Relaxed structures: MnGa2S3Te

In MnGa2S3Te, one Ga atom in 10 (site 1 of 2) was replaced by Ti or Zn. All runs used one cell of 35 atoms, in which the atoms and the lattice relaxed.

MnGa2S3Te (P1), spin-polarized, relaxed in r2SCAN:
35
Lattice="2.4352 8.4198 -5.3193 8.3352 -3.0898 -5.3398 -8.5027 2.6633 -5.3276" pbc="T T T"
Ga 2.219 5.234 -13.483
Te -1.812 6.961 -12.29
Te 3.743 6.961 -12.291
S 0.994 3.91 -12.069
Ga 2.356 2.59 -10.757
Ga -3.371 8.345 -10.746
Mn -0.172 -0.414 -10.641
Mn -0.344 5.341 -10.631
Mn 5.211 5.342 -10.632
S 1.056 1.274 -9.393
S -1.823 3.865 -9.405
S 3.733 3.866 -9.406
S 9.288 3.867 -9.407
S -4.671 7.029 -9.382
S 0.884 7.029 -9.383
S -1.995 9.62 -9.395
Ga -0.389 2.57 -8.154
Ga 5.166 2.57 -8.155
Ga -0.561 8.325 -8.144
Te 6.863 -1.458 -6.973
Te -4.42 4.296 -6.961
Te 1.135 4.297 -6.962
S -1.614 1.245 -6.739
S 3.942 1.246 -6.74
S -1.786 7 -6.73
S 3.769 7.001 -6.73
Ga -0.251 -0.074 -5.427
Ga 5.304 -0.073 -5.428
Ga -0.424 5.681 -5.418
Mn -2.952 2.676 -5.302
Mn 2.603 2.677 -5.302
S 4.004 -1.39 -4.065
S 1.125 1.201 -4.077
S -1.724 4.365 -4.054
Ga 2.559 -0.094 -2.825

MnGa2S3Te (P1), spin-polarized, relaxed in PBEsol:
35
Lattice="2.3942 8.2521 -5.2975 8.1676 -3.0207 -5.3183 -8.334 2.6012 -5.3083" pbc="T T T"
Ga 2.177 5.132 -13.427
Te -1.707 6.833 -12.256
Te 3.739 6.839 -12.256
S 0.915 3.819 -12.031
Ga 2.309 2.536 -10.719
Ga -3.3 8.169 -10.709
Mn -0.169 -0.413 -10.597
Mn -0.333 5.227 -10.587
Mn 5.113 5.233 -10.586
S -1.803 3.841 -9.36
S 3.643 3.847 -9.36
S 9.089 3.853 -9.36
S 1.049 1.193 -9.346
S -4.561 6.826 -9.335
S 0.885 6.832 -9.335
S -1.967 9.481 -9.349
Ga -0.381 2.519 -8.119
Ga 5.065 2.525 -8.118
Ga -0.545 8.159 -8.108
Te 6.791 -1.407 -6.958
Te -4.265 4.22 -6.948
Te 1.181 4.226 -6.948
S -1.642 1.207 -6.723
S 3.803 1.212 -6.723
S -1.806 6.846 -6.712
S 3.64 6.852 -6.712
Ga -0.248 -0.077 -5.411
Ga 5.197 -0.071 -5.411
Ga -0.412 5.562 -5.401
Mn -2.891 2.614 -5.279
Mn 2.555 2.62 -5.278
S 1.085 1.234 -4.052
S 3.937 -1.414 -4.038
S -1.673 4.219 -4.027
Ga 2.507 -0.088 -2.81

MnGa2S3Te (P1), spin-polarized, relaxed in PBE0:
35
Lattice="2.4335 8.4765 -5.2997 8.3897 -3.131 -5.3247 -8.5699 2.6909 -5.3261" pbc="T T T"
Ga 2.213 5.259 -13.455
Te -1.867 7.01 -12.275
Te 3.725 7.002 -12.269
S 1.003 3.927 -12.038
Ga 2.359 2.595 -10.734
Ga -3.415 8.403 -10.724
Mn -0.188 -0.424 -10.627
Mn -0.37 5.376 -10.611
Mn 5.223 5.369 -10.606
S 1.047 1.291 -9.373
S -1.851 3.865 -9.384
S 3.741 3.857 -9.378
S 9.334 3.85 -9.373
S -4.727 7.098 -9.363
S 0.865 7.091 -9.357
S -2.033 9.665 -9.369
Ga -0.402 2.583 -8.14
Ga 5.19 2.576 -8.135
Ga -0.584 8.383 -8.125
Te 6.884 -1.481 -6.964
Te -4.483 4.333 -6.96
Te 1.11 4.326 -6.954
S 3.98 1.243 -6.718
S -1.612 1.251 -6.723
S 3.799 7.043 -6.702
S -1.794 7.051 -6.708
Ga -0.256 -0.081 -5.419
Ga 5.336 -0.088 -5.413
Ga -0.438 5.719 -5.404
Mn -2.985 2.699 -5.296
Mn 2.608 2.692 -5.291
S 4.024 -1.393 -4.052
S 1.126 1.181 -4.063
S -1.75 4.415 -4.042
Ga 2.575 -0.101 -2.82

MnGa2S3Te (P1), spin-polarized, relaxed in HSE06:
35
Lattice="2.4346 8.4821 -5.3035 8.3966 -3.1338 -5.3283 -8.5787 2.6927 -5.3322" pbc="T T T"
Ga 2.213 5.262 -13.467
Te -1.871 7.013 -12.286
Te 3.726 7.006 -12.279
S 1.002 3.93 -12.047
Ga 2.36 2.596 -10.743
Ga -3.42 8.408 -10.734
Mn -0.191 -0.425 -10.637
Mn -0.373 5.379 -10.621
Mn 5.225 5.372 -10.614
S 1.045 1.29 -9.382
S -1.854 3.866 -9.393
S 3.743 3.859 -9.386
S 9.341 3.852 -9.38
S -4.735 7.102 -9.373
S 0.863 7.095 -9.366
S -2.036 9.671 -9.377
Ga -0.404 2.584 -8.147
Ga 5.194 2.577 -8.141
Ga -0.586 8.389 -8.132
Te 6.89 -1.484 -6.969
Te -4.488 4.335 -6.967
Te 1.11 4.328 -6.96
S 3.983 1.245 -6.721
S -1.614 1.252 -6.728
S 3.801 7.049 -6.706
S -1.796 7.056 -6.712
Ga -0.257 -0.082 -5.424
Ga 5.341 -0.089 -5.417
Ga -0.439 5.722 -5.408
Mn -2.989 2.701 -5.302
Mn 2.608 2.694 -5.295
S 4.026 -1.395 -4.056
S 1.127 1.181 -4.067
S -1.754 4.417 -4.047
Ga 2.577 -0.101 -2.822

Ti substituting for Ga (site 1 of 2) in MnGa2S3Te (P1), 1 in 10, spin-polarized, relaxed in r2SCAN:
35
Lattice="2.4268 8.3955 -5.3847 8.3226 -3.0795 -5.3961 -8.4947 2.6606 -5.395" pbc="T T T"
Ga 2.223 5.247 -13.655
Te -1.802 6.973 -12.436
Te 3.725 6.971 -12.416
S 1.02 3.91 -12.235
Ga 2.401 2.595 -10.922
Ga -3.372 8.32 -10.871
Mn -0.335 5.327 -10.798
Mn 5.194 5.346 -10.763
S 1.033 1.292 -9.615
S -1.848 3.872 -9.624
S 3.711 3.89 -9.523
S 9.294 3.897 -9.516
S -4.671 7.011 -9.499
S -2.032 9.586 -9.477
S 0.864 6.947 -9.435
Ti -0.494 2.494 -8.279
Ga 5.145 2.612 -8.251
Ga -0.588 8.281 -8.24
Te 6.833 -1.452 -7.09
Te 1.073 4.233 -6.994
Te -4.35 4.272 -7.048
S 3.893 1.275 -6.865
S -1.796 6.984 -6.79
S 3.786 6.959 -6.835
S -1.605 1.24 -6.638
Ga 5.252 -0.053 -5.568
Ga -0.414 5.697 -5.462
Ga -0.242 -0.131 -5.387
Mn 2.588 2.667 -5.354
Mn -2.969 2.687 -5.275
S 4.031 -1.383 -4.139
S 1.157 1.173 -4.084
S -1.724 4.397 -4.078
Ga 2.607 -0.109 -2.845
Mn 0.005 0.003 -0.048

Ti substituting for Ga (site 1 of 2) in MnGa2S3Te (P1), 1 in 10, spin-polarized, relaxed in PBEsol:
35
Lattice="2.3908 8.2289 -5.3222 8.1882 -3.0048 -5.3171 -8.3672 2.605 -5.3359" pbc="T T T"
Ga 2.159 5.144 -13.483
Te -1.706 6.831 -12.264
Te 3.739 6.834 -12.306
S 0.926 3.828 -12.07
Ga 2.372 2.585 -10.771
Ga -3.328 8.162 -10.743
Mn -0.19 -0.363 -10.612
Mn -0.335 5.198 -10.601
Mn 5.116 5.239 -10.636
S -1.864 3.836 -9.466
S 1.027 1.262 -9.431
S 3.662 3.889 -9.37
S 9.105 3.876 -9.373
S -4.608 6.813 -9.392
S -1.983 9.466 -9.382
S 0.884 6.765 -9.315
Ti -0.494 2.476 -8.2
Ga -0.557 8.137 -8.152
Ga 5.088 2.555 -8.141
Te 6.794 -1.391 -6.975
Te 1.113 4.148 -6.955
Te -4.241 4.219 -6.991
S 3.773 1.229 -6.8
S -1.825 6.835 -6.752
S 3.645 6.852 -6.706
S -1.61 1.204 -6.631
Ga 5.133 -0.072 -5.479
Ga -0.221 -0.136 -5.355
Ga -0.422 5.584 -5.424
Mn -2.912 2.628 -5.289
Mn 2.552 2.597 -5.305
S 3.944 -1.414 -4.043
S 1.103 1.223 -4.033
S -1.675 4.229 -4.046
Ga 2.528 -0.088 -2.789

Zn substituting for Ga (site 1 of 2) in MnGa2S3Te (P1), 1 in 10, spin-polarized, relaxed in r2SCAN:
35
Lattice="2.3689 8.3077 -5.366 8.2911 -3.1024 -5.3878 -8.4916 2.6618 -5.4207" pbc="T T T"
Ga 2.151 5.152 -13.645
Te -1.836 6.925 -12.446
Te 3.648 6.875 -12.406
S 0.944 3.826 -12.227
Ga 2.307 2.498 -10.906
Ga -3.418 8.247 -10.873
Mn -0.412 5.25 -10.801
Mn 5.105 5.253 -10.755
S 1.058 1.169 -9.566
S -1.913 3.859 -9.587
S 3.618 3.826 -9.503
S 9.227 3.803 -9.493
S -4.695 6.94 -9.485
S -2.09 9.51 -9.469
S 0.801 6.873 -9.444
Zn -0.515 2.423 -8.468
Ga 5.09 2.574 -8.243
Ga -0.638 8.211 -8.235
Te 6.806 -1.472 -7.071
Te -4.389 4.237 -7.058
Te 0.998 4.091 -6.966
S 3.869 1.237 -6.84
S 3.693 6.838 -6.816
S -1.838 6.909 -6.78
S -1.545 1.348 -6.675
Ga 5.258 -0.056 -5.525
Ga -0.269 -0.093 -5.443
Ga -0.446 5.652 -5.45
Mn 2.572 2.628 -5.34
Mn -2.978 2.663 -5.317
S 3.997 -1.408 -4.144
S 1.138 1.162 -4.088
S -1.764 4.358 -4.08
Ga 2.578 -0.141 -2.851
Mn 0.025 0.025 -0.047

Zn substituting for Ga (site 1 of 2) in MnGa2S3Te (P1), 1 in 10, spin-polarized, relaxed in PBEsol:
35
Lattice="2.3496 8.17 -5.3241 8.0822 -3.0049 -5.3369 -8.2827 2.5785 -5.3774" pbc="T T T"
Ga 2.115 5.082 -13.522
Te -1.707 6.788 -12.364
Te 3.666 6.783 -12.319
S 0.863 3.768 -12.118
Ga 2.252 2.468 -10.802
Ga -3.312 8.088 -10.793
Mn -0.184 -0.412 -10.717
Mn -0.39 5.162 -10.679
Mn 5.02 5.178 -10.656
S 1.022 1.122 -9.455
S -1.855 3.839 -9.468
S 3.547 3.822 -9.429
S 8.988 3.833 -9.395
S -4.544 6.738 -9.4
S 0.839 6.704 -9.368
S -2.015 9.394 -9.394
Zn -0.454 2.445 -8.257
Ga 4.984 2.526 -8.175
Ga -0.581 8.064 -8.164
Te 6.718 -1.403 -7.007
Te 1.135 4.11 -6.978
Te -4.199 4.165 -7.021
S 3.717 1.209 -6.785
S 3.574 6.757 -6.764
S -1.656 1.219 -6.698
S -1.82 6.767 -6.738
Ga 5.141 -0.028 -5.456
Ga -0.289 -0.073 -5.427
Ga -0.386 5.504 -5.439
Mn -2.89 2.581 -5.295
Mn 2.509 2.605 -5.31
S 3.906 -1.416 -4.086
S 1.074 1.226 -4.067
S -1.678 4.187 -4.055
Ga 2.501 -0.096 -2.829

Zn substituting for Ga (site 1 of 2) in MnGa2S3Te (P1), 1 in 10, spin-polarized, relaxed in PBE0:
35
Lattice="2.3565 8.3569 -5.3654 8.3742 -3.161 -5.3936 -8.5946 2.7016 -5.4481" pbc="T T T"
Ga 2.133 5.175 -13.674
Te -1.932 6.979 -12.484
Te 3.617 6.917 -12.44
S 0.951 3.832 -12.256
Ga 2.321 2.49 -10.948
Mn -0.458 5.281 -10.862
Ga -3.486 8.305 -10.891
Mn 5.101 5.269 -10.784
S 1.057 1.147 -9.629
S -1.973 3.853 -9.647
S 3.605 3.811 -9.515
S 9.303 3.765 -9.511
S 0.753 6.933 -9.476
S -4.793 7.028 -9.506
S -2.147 9.546 -9.483
S 6.536 1.278 -9.442
Zn -0.576 2.372 -8.618
Ga -0.677 8.264 -8.254
Ga 5.086 2.592 -8.241
Te 6.842 -1.503 -7.109
Te -4.459 4.284 -7.096
Te 0.849 4.018 -6.899
S 3.892 1.226 -6.844
S 3.741 6.847 -6.819
S -1.867 6.963 -6.784
S -1.407 1.496 -6.603
Ga 5.288 -0.089 -5.561
Ga -0.241 -0.104 -5.428
Ga -0.518 5.709 -5.417
Mn 2.596 2.615 -5.306
Mn -3.041 2.717 -5.319
S 4.037 -1.431 -4.164
S 1.166 1.106 -4.047
Ga 2.637 -0.175 -2.84
Mn 0.024 0.016 -0.104

Zn substituting for Ga (site 1 of 2) in MnGa2S3Te (P1), 1 in 10, spin-polarized, relaxed in HSE06:
35
Lattice="2.3573 8.3621 -5.3697 8.3798 -3.1635 -5.3976 -8.6017 2.7035 -5.454" pbc="T T T"
Ga 2.133 5.177 -13.686
Te 3.619 6.92 -12.45
Te -1.935 6.983 -12.496
S 0.951 3.835 -12.265
Ga 2.321 2.49 -10.957
Mn -0.461 5.285 -10.871
Ga -3.491 8.31 -10.901
Mn 5.104 5.272 -10.793
S -1.976 3.855 -9.656
S 1.055 1.147 -9.637
S 6.539 1.277 -9.452
S 3.607 3.813 -9.524
S 9.309 3.767 -9.518
S 0.751 6.936 -9.486
S -4.799 7.031 -9.516
S -2.149 9.552 -9.491
Zn -0.575 2.377 -8.622
Ga -0.679 8.27 -8.261
Ga 5.089 2.592 -8.248
Te 6.846 -1.505 -7.114
Te -4.463 4.286 -7.103
Te 0.852 4.022 -6.906
S 3.895 1.228 -6.848
S 3.742 6.853 -6.823
S -1.869 6.968 -6.789
S -1.412 1.494 -6.609
Ga 5.292 -0.09 -5.564
Ga -0.242 -0.105 -5.433
Ga -0.518 5.712 -5.422
Mn 2.596 2.617 -5.312
Mn -3.044 2.718 -5.325
S 4.038 -1.433 -4.168
S 1.166 1.107 -4.051
Ga 2.638 -0.175 -2.843
Mn 0.023 0.017 -0.103
